Relaxed structures from a DFT study of interstitial Cr in ZnInGaO4 (R3m)

They can include metastable forms and reference structures, such as a clean host or a free molecule. Learned potentials proposed many of the starting structures, and made any amorphous part.

A periodic cell (CrGa9In9O36Zn9, charge +4, atomic moments summing to 1.8 μB), relaxed in r2SCAN:
64
Lattice="-4.966 -8.6013 0 4.966 -8.6013 0 -1.6553 -4.7785 8.5883" pbc="T T T"
Zn -0.299 -11.665 0.135
Zn 1.675 -8.243 0.132
Zn -1.384 -3.023 0.193
O 0.25 -9.701 0.326
O 1.649 -12.212 0.393
O 3.125 -9.657 0.392
O -0.004 -15.289 0.534
O -3.322 -9.571 0.521
O -1.649 -6.674 0.52
O -1.836 -12.527 0.637
O 1.654 -6.482 0.636
O 0.146 -3.907 0.649
O -1.58 -8.644 2.313
O -0.05 -17.244 2.408
O 1.666 -14.268 2.406
O -0.022 -11.477 2.377
O 3.331 -11.479 2.426
O 1.652 -8.576 2.375
Ga 0.004 -15.292 2.485
Ga 1.652 -12.383 2.533
Ga -3.297 -9.561 2.484
Ga 0.037 -9.577 2.529
Ga 3.275 -9.572 2.531
Ga -1.645 -6.699 2.484
Ga -1.697 -12.431 2.598
O -3.309 -11.45 2.617
Ga 1.641 -6.648 2.598
O -0.015 -5.743 2.617
Ga 0.043 -3.847 2.633
O -1.648 -14.339 2.663
O 0.062 -15.326 4.439
O 0.032 -9.575 4.431
O -1.714 -18.151 4.473
O -3.313 -15.373 4.528
O -4.982 -12.414 4.544
O -1.587 -12.379 4.53
O 1.621 -12.375 4.474
O -3.26 -9.488 4.454
O -1.689 -6.767 4.452
In -0.001 -17.259 5.395
In -1.677 -14.323 5.38
In 1.706 -14.305 5.395
In -1.605 -8.627 5.489
In -3.307 -11.457 5.566
In 3.316 -11.47 5.605
In 0.009 -11.428 5.556
In 1.626 -8.625 5.557
In -0.007 -5.744 5.564
O -3.269 -13.404 6.593
O -4.961 -10.453 6.593
O -1.645 -10.478 6.598
O 1.646 -10.505 6.618
O -0.022 -7.67 6.599
O -1.7 -4.81 6.593
O -1.423 -16.12 6.737
O 0.008 -13.641 6.735
O 1.4 -16.098 6.781
Cr 0.009 -15.296 7.783
Zn -3.318 -13.375 8.547
Zn -1.686 -10.51 8.549
Zn -0.016 -7.622 8.548
Zn -3.281 -19.131 8.564
Zn -4.959 -10.492 8.557
Zn -1.668 -4.794 8.555

A periodic cell (CrGa9In9O36Zn9, charge +2, atomic moments summing to 2 μB), relaxed in r2SCAN:
64
Lattice="-4.966 -8.6013 0 4.966 -8.6013 0 -1.6553 -4.7785 8.5883" pbc="T T T"
Zn 0.015 -11.458 0.016
Zn -3.293 -5.743 0.023
Zn -1.627 -2.858 0.019
O -0.139 -15.372 0.415
O 3.325 -9.373 0.396
O 1.663 -12.415 0.533
O -1.613 -6.687 0.533
O 1.778 -6.749 0.488
O 0.031 -3.837 0.532
O -1.65 -12.396 0.562
O -3.247 -9.577 0.568
O -0.006 -9.549 0.565
Cr 3.329 -7.649 1.188
O -0.092 -17.141 2.406
O -1.628 -14.479 2.427
O 1.655 -14.345 2.382
O 3.331 -11.44 2.38
O 1.812 -8.535 2.425
Ga -1.653 -12.43 2.498
Ga 1.653 -12.409 2.489
O -3.292 -11.451 2.497
O 0.001 -11.452 2.509
Ga -3.296 -9.549 2.527
Ga 0.022 -9.531 2.5
O -1.646 -8.602 2.502
Ga -1.642 -6.707 2.5
O -0.005 -5.715 2.462
Ga 0.035 -3.8 2.499
Ga 1.561 -6.622 2.696
Ga 0.113 -15.251 2.77
Ga 3.344 -9.658 2.782
O -1.667 -12.496 4.404
O -4.964 -12.403 4.433
O 1.712 -12.442 4.406
O 0.072 -9.489 4.407
O -1.658 -6.678 4.433
O -3.297 -15.288 4.534
O -3.363 -9.513 4.46
O -1.606 -18.145 4.598
O 0.024 -15.321 4.589
In 0.002 -11.459 5.376
In -3.3 -11.46 5.51
In -1.649 -8.592 5.508
In 0.008 -5.723 5.515
In -1.658 -14.324 5.596
In 1.685 -14.333 5.561
In 3.336 -11.478 5.565
In 1.659 -8.58 5.606
In 0.041 -17.209 5.731
O 0.016 -13.324 6.491
O -1.613 -10.521 6.531
O 1.627 -10.533 6.496
O -1.626 -4.781 6.523
O -3.315 -13.357 6.596
O -0.012 -7.63 6.595
O -1.66 -16.226 6.653
O -4.951 -10.553 6.657
O -3.255 -7.614 6.655
Zn -0.192 -13.456 8.343
Zn -6.387 -13.496 8.381
Zn 1.634 -10.287 8.351
Zn -3.299 -13.356 8.549
Zn -1.668 -10.489 8.492
Zn -0.004 -7.643 8.547

A periodic cell (CrGa9In9O36Zn9, charge +2, atomic moments summing to 3.4 μB), relaxed in r2SCAN:
64
Lattice="-4.966 -8.6013 0 4.966 -8.6013 0 -1.6553 -4.7785 8.5883" pbc="T T T"
Zn -0.294 -11.624 0.131
Zn 1.644 -8.268 0.133
Zn -1.352 -3.042 0.132
O 1.663 -12.243 0.405
O 3.159 -9.654 0.405
O 0.154 -9.646 0.392
O 0.001 -15.291 0.538
O -3.319 -9.564 0.524
O -1.653 -6.679 0.524
O -1.819 -12.528 0.632
O 1.663 -6.496 0.632
O 0.174 -3.923 0.651
O -0.046 -17.236 2.419
O 1.662 -14.274 2.415
O -0.025 -11.483 2.39
O 3.34 -11.484 2.422
O -1.608 -8.628 2.364
O 1.656 -8.57 2.39
Ga 0.002 -15.291 2.492
Ga 1.656 -12.383 2.508
Ga -3.302 -9.554 2.493
Ga 0.024 -9.57 2.508
Ga 3.278 -9.575 2.509
Ga -1.653 -6.698 2.492
O -1.65 -14.337 2.64
Ga -1.692 -12.432 2.594
O -3.305 -11.445 2.602
Ga 1.645 -6.651 2.594
O -0.017 -5.748 2.603
Ga 0.045 -3.847 2.618
O 0.045 -15.315 4.44
O 0.021 -9.568 4.432
O -1.706 -18.154 4.462
O -3.317 -15.358 4.523
O -4.979 -12.415 4.529
O -1.6 -12.384 4.523
O 1.627 -12.381 4.461
O -3.271 -9.503 4.459
O -1.682 -6.749 4.457
In 0.002 -17.249 5.414
In -1.679 -14.321 5.409
In 1.699 -14.313 5.416
In -1.63 -8.613 5.518
In -3.311 -11.457 5.568
In 3.313 -11.469 5.587
In 0.009 -11.437 5.559
In 1.633 -8.622 5.561
In -0.01 -5.739 5.566
O -3.283 -13.395 6.586
O -4.967 -10.468 6.594
O -1.647 -10.49 6.604
O 1.652 -10.51 6.615
O -0.015 -7.662 6.605
O -1.693 -4.797 6.594
O -1.462 -16.145 6.722
O 0.01 -13.596 6.723
O -3.489 -7.542 6.735
Cr 0.015 -15.299 7.786
Zn -3.3 -13.386 8.549
Zn -3.277 -19.134 8.56
Zn 0.006 -19.087 8.555
Zn 3.292 -13.398 8.555
Zn -1.68 -10.525 8.554
Zn -0.002 -7.618 8.554

A periodic cell (CrGa9In9O36Zn9, charge +6), relaxed in r2SCAN:
64
Lattice="-4.966 -8.6013 0 4.966 -8.6013 0 -1.6553 -4.7785 8.5883" pbc="T T T"
Zn 1.234 -8.363 0.239
Zn -1.621 -3.316 0.25
Zn -4.565 -8.416 0.253
O 3.272 -9.534 0.371
O -0.029 -15.223 0.505
O 1.576 -12.443 0.506
O -0.112 -9.589 0.535
O -1.657 -6.694 0.504
O 1.622 -6.584 0.534
O -1.716 -12.395 0.591
O -3.236 -9.648 0.619
O 0.11 -3.849 0.618
O 1.685 -8.622 2.326
O -0.067 -17.242 2.369
Ga -0.117 -15.302 2.439
Ga 1.602 -12.324 2.438
O 3.306 -11.396 2.367
Ga -1.603 -6.727 2.408
O -1.694 -14.316 2.502
O 1.62 -14.32 2.515
Ga -1.675 -12.417 2.543
O -0.04 -11.451 2.503
Ga -0.031 -9.563 2.521
Ga 1.641 -6.666 2.521
Ga -3.308 -9.574 2.604
O -1.673 -8.607 2.578
O -0.009 -5.724 2.578
Ga 0.011 -3.823 2.602
Ga 3.274 -9.54 2.722
O -3.32 -11.468 2.801
O -3.312 -15.392 4.432
O -0.113 -15.384 4.429
O 1.676 -12.286 4.429
O 0.082 -9.512 4.434
O -1.625 -6.713 4.44
O -1.707 -18.134 4.553
In 1.598 -14.306 4.645
O -1.538 -12.496 4.562
O -3.38 -9.401 4.562
O -0.174 -3.848 4.56
In -1.593 -8.626 5.419
In 0.05 -5.783 5.417
In -1.754 -14.387 5.482
In -3.327 -11.464 5.49
In -0.007 -11.365 5.481
In -0.086 -17.22 5.606
In 3.28 -11.392 5.606
In 1.63 -8.59 5.652
O -3.36 -13.387 6.54
O -1.677 -10.473 6.539
O -1.646 -16.196 6.627
O 1.613 -10.552 6.626
O -4.967 -10.516 6.601
O -0.081 -7.602 6.569
O 0.299 -13.56 6.745
O -3.316 -7.313 6.809
O -1.952 -4.949 6.807
Cr 1.646 -14.335 7.34
Zn -3.351 -13.39 8.487
Zn -4.963 -10.521 8.531
Zn -1.671 -10.479 8.486
Zn 0.011 -7.657 8.511
Zn -1.754 -16.255 8.583
Zn 1.608 -10.431 8.583

A periodic cell (CrGa9In9O36Zn9, charge +6, atomic moments summing to 1.8 μB), relaxed in r2SCAN:
64
Lattice="-4.966 -8.6013 0 4.966 -8.6013 0 -1.6553 -4.7785 8.5883" pbc="T T T"
Zn -1.625 -14.357 0.011
Zn -3.324 -11.418 0.017
O 0.273 -9.805 0.019
O 1.592 -12.095 0.066
Zn -0.024 -5.729 0.135
Zn 1.784 -8.461 0.16
Zn -1.447 -2.821 0.168
Zn -0.271 -11.611 0.479
O -3.279 -9.526 0.525
O -1.713 -6.697 0.49
O 0.031 -15.257 0.563
O 3.411 -9.499 0.564
O 1.687 -6.629 0.574
O 0.073 -3.827 0.588
O -1.83 -12.534 0.674
O -1.505 -8.667 2.255
O 1.678 -14.185 2.369
O 3.244 -11.499 2.4
O 1.577 -8.66 2.356
O -0.027 -5.742 2.378
Ga 0.032 -15.25 2.485
O 0.021 -11.447 2.459
Ga -3.231 -9.551 2.48
Ga 3.302 -9.561 2.508
Ga -1.681 -6.712 2.472
Ga 1.626 -6.721 2.531
Ga -1.746 -12.417 2.637
O -3.34 -11.432 2.55
Ga -0.004 -3.811 2.581
O 0.045 -17.219 2.652
O -1.687 -14.335 2.705
Ga 1.654 -12.379 2.799
Ga 0.014 -9.567 2.813
O 0.074 -15.253 4.419
O 3.186 -9.575 4.438
O -1.665 -6.78 4.419
O -4.979 -12.437 4.482
O -1.576 -12.284 4.545
O -3.1 -9.551 4.464
O 1.57 -6.811 4.456
O 1.582 -12.373 4.644
O -0.045 -9.61 4.633
In 0.054 -17.314 5.063
In -1.728 -14.279 5.143
In 1.753 -14.331 5.461
In -3.317 -11.465 5.624
In 3.337 -11.456 5.637
In 1.594 -8.646 5.592
In -0.001 -5.74 5.575
In -1.653 -8.592 5.685
In -0.014 -11.463 5.78
O -1.49 -16.194 6.482
O -3.227 -13.44 6.53
O -4.954 -10.39 6.521
O -0.011 -7.634 6.65
O -1.638 -4.79 6.598
O 1.361 -16.081 6.733
O 0.02 -13.776 6.729
O 1.68 -10.495 6.675
O -1.678 -10.505 6.774
Cr -0.316 -15.504 7.428
Zn 0.016 -19.038 8.492
Zn -3.278 -13.373 8.491
Zn -6.544 -13.329 8.539

A periodic cell (CrGa9In9O36Zn9, charge +3, atomic moments summing to 2.7 μB), relaxed in r2SCAN:
64
Lattice="-4.966 -8.6013 0 4.966 -8.6013 0 -1.6553 -4.7785 8.5883" pbc="T T T"
Zn -0.287 -11.633 0.137
Zn 1.654 -8.268 0.137
Zn -1.362 -3.037 0.142
O 1.66 -12.243 0.408
O 0.167 -9.653 0.38
O 3.157 -9.651 0.407
O -0.004 -15.289 0.54
O -3.319 -9.568 0.527
O -1.65 -6.678 0.527
O -1.82 -12.523 0.63
O 1.659 -6.496 0.63
O 0.166 -3.919 0.652
O -0.043 -17.237 2.418
O 1.664 -14.278 2.416
O -0.022 -11.482 2.393
O 3.335 -11.481 2.425
O -1.6 -8.632 2.355
O 1.657 -8.573 2.394
Ga 0 -15.29 2.494
Ga 1.656 -12.388 2.514
Ga -3.299 -9.557 2.494
Ga 0.028 -9.573 2.511
Ga 3.281 -9.573 2.513
Ga -1.65 -6.699 2.494
O -1.651 -14.336 2.639
Ga -1.692 -12.432 2.594
O -3.305 -11.448 2.609
Ga 1.645 -6.651 2.594
O -0.015 -5.748 2.61
Ga 0.043 -3.846 2.618
O 0.044 -15.316 4.443
O 0.022 -9.57 4.431
O -1.704 -18.153 4.464
O -3.315 -15.36 4.524
O -4.981 -12.414 4.529
O -1.599 -12.384 4.524
O 1.628 -12.384 4.464
O -3.269 -9.499 4.459
O -1.684 -6.754 4.459
In 0.002 -17.25 5.417
In -1.681 -14.32 5.406
In 1.698 -14.313 5.418
In 0.01 -11.438 5.549
In -1.627 -8.616 5.511
In 1.634 -8.623 5.548
In -3.312 -11.457 5.561
In 3.314 -11.468 5.584
In -0.008 -5.738 5.559
O -3.285 -13.394 6.586
O -4.966 -10.468 6.594
O -1.644 -10.487 6.601
O 1.647 -10.507 6.612
O -0.015 -7.666 6.6
O -1.692 -4.798 6.593
O -1.469 -16.147 6.717
O 0.007 -13.586 6.717
O -3.488 -7.542 6.735
Cr 0.005 -15.293 7.786
Zn -3.304 -13.384 8.55
Zn -3.281 -19.131 8.561
Zn 0.007 -19.09 8.559
Zn 3.295 -13.397 8.558
Zn -1.683 -10.52 8.552
Zn -0.008 -7.619 8.551

A periodic cell (CrGa9In9O36Zn9, charge +5, atomic moments summing to 0.9 μB), relaxed in r2SCAN:
64
Lattice="-4.966 -8.6013 0 4.966 -8.6013 0 -1.6553 -4.7785 8.5883" pbc="T T T"
Zn -1.644 -14.373 0.028
O 0.278 -9.801 0.029
Zn -0.04 -5.732 0.049
Zn 1.613 -2.836 0.001
O 1.595 -12.098 0.077
Zn 1.782 -8.439 0.157
Zn -1.431 -2.833 0.177
Zn -0.277 -11.612 0.467
O -3.272 -9.542 0.53
O -1.701 -6.688 0.515
O 0.032 -15.258 0.56
O 3.388 -9.508 0.555
O 1.65 -6.617 0.593
O 0.061 -3.861 0.62
O -1.835 -12.531 0.669
O -1.503 -8.658 2.278
O 1.678 -14.182 2.39
O 3.243 -11.496 2.41
O 0.025 -11.447 2.449
O 1.583 -8.653 2.359
Ga 0.032 -15.252 2.475
Ga -3.23 -9.556 2.462
Ga 3.297 -9.561 2.504
Ga -1.652 -6.695 2.472
Ga 1.604 -6.708 2.538
O 0.032 -17.219 2.64
Ga -1.746 -12.428 2.622
O -3.337 -11.441 2.584
O -0.019 -5.743 2.561
Ga -0.001 -3.835 2.585
O -1.687 -14.344 2.692
Ga 1.655 -12.376 2.798
Ga 0.019 -9.564 2.787
O 0.076 -15.255 4.417
O 3.188 -9.578 4.441
O -3.116 -9.534 4.44
O -1.694 -6.79 4.439
O -4.992 -12.396 4.502
O -1.562 -12.304 4.521
O 1.61 -6.829 4.48
O 1.587 -12.369 4.644
O -0.014 -9.605 4.606
In 0.048 -17.309 5.063
In -1.714 -14.281 5.159
In 1.749 -14.326 5.468
In -0.003 -5.739 5.526
In -3.314 -11.455 5.586
In -1.642 -8.6 5.65
In 1.603 -8.648 5.604
In 3.34 -11.45 5.657
In -0.013 -11.455 5.757
O -1.473 -16.197 6.498
O -3.232 -13.43 6.514
O -4.947 -10.375 6.529
O -0.013 -7.631 6.636
O -1.633 -4.795 6.595
O 1.363 -16.074 6.746
O 0.017 -13.763 6.727
O -1.68 -10.503 6.682
O 1.676 -10.495 6.682
Cr -0.3 -15.503 7.449
Zn -3.306 -13.355 8.475
Zn -6.543 -13.347 8.539
Zn -4.94 -10.45 8.499

A periodic cell (CrGa9In9O36Zn9, charge +5, atomic moments summing to 0.9 μB), relaxed in r2SCAN:
64
Lattice="-4.966 -8.6013 0 4.966 -8.6013 0 -1.6553 -4.7785 8.5883" pbc="T T T"
O 2.163 -12.703 0.12
Zn 3.512 -11.143 0.144
Zn -3.474 -6.051 0.142
Zn 0.227 -5.847 0.231
O -1.623 -6.608 0.402
O -0.044 -3.866 0.396
O -1.702 -12.395 0.492
O -3.285 -9.558 0.507
O -0.033 -9.507 0.491
O -0.135 -15.358 0.582
O 3.312 -9.38 0.579
O 1.794 -6.752 0.602
O 0.139 -11.532 2.194
O 1.652 -14.28 2.321
O 3.273 -11.468 2.32
Ga -1.609 -12.414 2.44
Ga -3.287 -9.555 2.437
Ga 0.029 -9.578 2.438
O 0.029 -5.733 2.413
Ga -0.02 -15.27 2.548
O -3.329 -11.499 2.534
Ga 3.294 -9.524 2.544
O -1.625 -8.548 2.534
Ga -1.646 -6.646 2.483
Ga -0.021 -3.827 2.482
O 0.01 -17.194 2.622
O -1.632 -14.299 2.556
O 1.648 -8.612 2.554
Ga 1.718 -6.707 2.572
Ga 1.693 -12.431 2.675
O -1.519 -12.347 4.415
O 0.016 -9.692 4.413
O -3.259 -9.573 4.411
O -1.71 -6.573 4.424
O -0.118 -3.81 4.424
O -1.665 -18.26 4.477
O -3.294 -15.284 4.485
O 0.097 -15.211 4.48
O 1.676 -12.421 4.508
In -0.041 -17.166 5.245
In -3.308 -11.555 5.186
In -1.566 -8.54 5.183
In -1.636 -14.318 5.526
In 1.663 -8.604 5.525
In 0.011 -5.726 5.534
In 1.675 -14.29 5.587
In 0.049 -11.48 5.577
In 3.293 -11.485 5.589
O -3.298 -13.288 6.486
O -0.059 -7.68 6.482
O -1.579 -16.277 6.553
O 0.006 -13.366 6.599
O 1.66 -10.5 6.6
O -4.676 -10.388 6.637
O -3.262 -7.936 6.636
O -1.634 -4.775 6.612
O -1.955 -10.325 6.811
Cr -3.355 -9.513 7.546
Zn -3.303 -13.35 8.442
Zn -0.008 -7.644 8.435
Zn -1.789 -16.152 8.478
Zn -0.036 -13.365 8.549
Zn -6.583 -13.387 8.551
Zn 1.644 -10.464 8.552

A periodic cell (CrGa9In9O36Zn9, charge +5, atomic moments summing to 0.9 μB), relaxed in r2SCAN:
64
Lattice="-4.966 -8.6013 0 4.966 -8.6013 0 -1.6553 -4.7785 8.5883" pbc="T T T"
Zn -1.643 -14.342 0.009
Zn -0.237 -11.814 0.092
Zn 1.838 -8.223 0.094
O 0.431 -9.805 0.174
Zn -1.381 -3.026 0.236
O 1.671 -12.245 0.377
O 3.166 -9.659 0.378
O -0.008 -15.287 0.536
O -3.364 -9.551 0.535
O -1.687 -6.647 0.534
O -1.831 -12.499 0.635
O 1.632 -6.499 0.635
O 0.159 -3.915 0.654
O -0.014 -11.423 2.333
O -1.554 -8.659 2.256
O 1.61 -8.61 2.334
O 3.33 -11.478 2.416
O -0.065 -17.238 2.462
Ga -0.005 -15.287 2.484
O 1.654 -14.258 2.459
Ga 1.647 -12.367 2.546
Ga -3.3 -9.554 2.49
Ga 3.26 -9.575 2.545
Ga -1.653 -6.699 2.49
O -1.663 -14.33 2.643
Ga -1.688 -12.411 2.597
O -3.306 -11.442 2.624
Ga 1.629 -6.667 2.597
O -0.02 -5.75 2.623
Ga 0.049 -3.85 2.631
Ga 0.017 -9.566 2.687
O 0.051 -15.318 4.443
O -3.312 -15.395 4.525
O -4.978 -12.416 4.542
O -1.567 -12.37 4.526
O 1.604 -12.337 4.476
O 0.015 -9.565 4.525
O 3.209 -9.554 4.475
O -3.23 -9.472 4.453
O -1.687 -6.8 4.453
In -0.011 -17.275 5.316
In 1.713 -14.289 5.318
In -1.685 -14.32 5.35
In -3.305 -11.451 5.546
In -0.008 -5.747 5.545
In 3.314 -11.467 5.602
In 0.005 -11.431 5.61
In -1.622 -8.619 5.566
In 1.627 -8.621 5.609
O -3.255 -13.411 6.603
O -1.665 -10.493 6.624
O -4.96 -10.438 6.568
O -0.021 -7.645 6.624
O -1.714 -4.819 6.566
O -1.392 -16.146 6.71
O 0.043 -13.656 6.711
O 1.655 -10.51 6.652
O 1.349 -16.07 6.812
Cr -0.009 -15.285 7.757
Zn -0.009 -19.091 8.528
Zn 3.288 -13.384 8.526
Zn -3.45 -13.3 8.533
Zn -1.706 -10.517 8.57
Zn -0.022 -7.6 8.57

A periodic cell (CrGa9In9O36Zn9, charge +5, atomic moments summing to 0.9 μB), relaxed in r2SCAN:
64
Lattice="-4.966 -8.6013 0 4.966 -8.6013 0 -1.6553 -4.7785 8.5883" pbc="T T T"
Zn -1.592 -8.588 -0.001
Zn 1.668 -2.955 0
Zn -3.171 -5.745 0.069
Zn -1.595 -3.005 0.073
Zn -1.569 -14.107 0.181
Zn 1.448 -8.785 0.175
Cr -4.861 -8.673 0.195
O -3.433 -9.499 0.295
O 0.029 -15.532 0.488
O 3.525 -9.459 0.479
O 1.81 -6.793 0.468
O 1.657 -12.446 0.615
O -1.609 -12.293 0.648
O -0.116 -9.693 0.65
O -1.549 -6.724 0.576
O 0.069 -3.915 0.575
O 0.103 -17.273 2.334
O -1.54 -14.37 2.361
O 1.682 -14.402 2.447
O 3.366 -11.469 2.432
O 1.725 -8.705 2.356
O -3.298 -11.405 2.457
O -1.715 -8.659 2.46
Ga 1.755 -6.762 2.515
Ga -1.583 -6.733 2.547
O 0.109 -5.806 2.534
Ga 0.062 -3.874 2.544
Ga 1.702 -12.466 2.565
Ga -1.645 -12.419 2.584
Ga -0.013 -9.592 2.588
Ga 0.065 -15.331 2.656
Ga 3.365 -9.603 2.653
O 0.046 -11.509 2.763
Ga -3.264 -9.597 2.854
O -3.167 -15.388 4.43
O -1.571 -18.15 4.525
O 0.026 -15.388 4.527
O -4.938 -12.479 4.513
O -1.72 -12.538 4.489
O 1.78 -12.508 4.542
O 0.055 -9.465 4.492
O -1.6 -6.707 4.515
O -3.295 -9.576 4.68
In -0.028 -11.465 5.244
In 0.136 -5.826 5.42
In 1.69 -14.452 5.506
In 3.416 -11.458 5.512
In -1.627 -14.393 5.599
In 1.706 -8.617 5.603
In -3.272 -11.533 5.693
In -1.589 -8.616 5.699
In 0.044 -17.236 5.758
O -3.31 -13.47 6.643
O -1.528 -10.598 6.586
O 0.07 -7.617 6.647
O -1.63 -16.273 6.657
O 0.065 -13.421 6.676
O -4.954 -10.586 6.712
O 1.719 -10.572 6.68
O -3.252 -7.631 6.718
O 3.143 -13.291 6.972
Zn 1.402 -12.297 7.512
Zn -1.553 -10.582 8.546
Zn -1.598 -16.299 8.579

A periodic cell (CrGa9In9O36Zn9, charge +4, atomic moments summing to 1.8 μB), relaxed in r2SCAN:
64
Lattice="-4.966 -8.6013 0 4.966 -8.6013 0 -1.6553 -4.7785 8.5883" pbc="T T T"
Zn -0.01 -17.13 0.031
Zn 1.573 -14.233 0.027
Zn 3.253 -11.438 0.015
Zn -3.273 -11.445 0.071
Zn -1.868 -8.705 0.218
Zn 1.869 -8.73 0.192
Cr 0.007 -5.611 0.317
O 0 -9.427 0.523
O -1.482 -6.594 0.48
O 1.533 -6.563 0.536
O -0.044 -15.251 0.602
O -1.632 -12.378 0.613
O 1.615 -12.34 0.591
O -0.017 -3.861 0.559
O -3.452 -9.595 0.665
O 3.446 -9.605 0.663
O 1.703 -14.32 2.393
O -1.691 -8.535 2.417
O 1.683 -8.546 2.429
O -0.013 -5.679 2.36
O 3.332 -11.461 2.542
O 0.003 -17.151 2.648
Ga 0.016 -15.255 2.559
O -1.678 -14.301 2.594
Ga -1.647 -12.368 2.572
Ga 1.656 -12.385 2.551
O -3.34 -11.459 2.555
O 0 -11.382 2.588
Ga -3.353 -9.533 2.634
Ga -0.007 -9.481 2.571
Ga 3.35 -9.545 2.635
Ga 1.665 -6.66 2.638
Ga -1.677 -6.657 2.687
Ga -0.014 -3.762 2.699
O -1.689 -18.134 4.545
O -3.415 -15.251 4.526
O 0.069 -15.213 4.504
O 1.668 -12.447 4.494
O -0.044 -9.451 4.52
O -4.972 -12.464 4.583
O -1.673 -12.353 4.56
O -3.239 -9.527 4.567
O -1.626 -6.653 4.552
In -1.66 -14.362 5.383
In 0.058 -11.399 5.428
In -0.006 -17.156 5.575
In 1.663 -14.3 5.624
In -3.376 -11.409 5.55
In 3.291 -11.439 5.617
In 1.644 -8.564 5.639
In -1.653 -8.553 5.666
In -0.024 -5.713 5.71
O -1.663 -16.155 6.599
O 1.606 -10.492 6.634
O -3.258 -13.315 6.747
O -0.052 -13.291 6.723
O -4.971 -10.472 6.659
O -3.315 -7.611 6.66
O -0.013 -7.626 6.713
O -1.682 -4.737 6.676
O -1.64 -10.587 6.933
Zn -1.641 -12.553 7.573
Zn -3.27 -19.026 8.574
Zn -1.667 -16.168 8.559

A periodic cell (CrGa9In9O36Zn9, charge +4, atomic moments summing to 1.8 μB), relaxed in r2SCAN:
64
Lattice="-4.966 -8.6013 0 4.966 -8.6013 0 -1.6553 -4.7785 8.5883" pbc="T T T"
Zn -1.621 -8.602 0.005
Zn -3.183 -5.744 0.033
Zn -1.591 -2.989 0.035
Zn 1.659 -2.916 0.008
Zn -1.599 -14.114 0.179
Zn 1.48 -8.786 0.18
Cr -4.864 -8.673 0.287
O 0.04 -15.48 0.508
O -3.353 -9.545 0.537
O 3.483 -9.514 0.507
O 1.81 -6.794 0.464
O 1.671 -12.444 0.606
O -1.61 -12.293 0.638
O -0.103 -9.685 0.638
O -1.57 -6.724 0.57
O 0.061 -3.902 0.571
O 0.058 -17.249 2.356
O -1.568 -14.361 2.38
O 1.71 -8.686 2.381
O 1.687 -14.39 2.472
O -3.292 -11.467 2.516
O 3.364 -11.486 2.47
O -1.658 -8.636 2.516
Ga 1.741 -6.754 2.534
Ga -1.584 -6.724 2.543
O 0.103 -5.806 2.489
Ga 0.056 -3.887 2.543
Ga 0.054 -15.312 2.632
Ga 1.703 -12.463 2.562
Ga -1.636 -12.426 2.588
Ga -0.001 -9.591 2.588
Ga 3.346 -9.612 2.633
O 0.048 -11.507 2.732
Ga -3.249 -9.606 2.697
O -1.599 -18.158 4.517
O -3.205 -15.364 4.454
O 0.018 -15.36 4.515
O -4.942 -12.501 4.511
O -1.688 -12.536 4.5
O 1.767 -12.499 4.542
O 0.07 -9.492 4.503
O -1.588 -6.691 4.51
O -3.299 -9.576 4.576
In -0.019 -11.474 5.288
In 1.702 -14.442 5.507
In 3.417 -11.475 5.51
In 0.096 -5.803 5.516
In -1.631 -14.384 5.603
In -3.277 -11.522 5.63
In -1.605 -8.618 5.632
In 1.7 -8.611 5.606
In 0.046 -17.237 5.679
O -1.621 -16.276 6.645
O -3.298 -13.447 6.647
O -1.556 -10.58 6.575
O 0.053 -7.64 6.65
O 0.08 -13.409 6.685
O -4.942 -10.565 6.67
O 1.709 -10.585 6.684
O -3.262 -7.654 6.672
O -1.767 -4.725 6.939
Zn 1.491 -12.343 7.522
Zn -1.563 -10.581 8.544
Zn -1.592 -16.299 8.574
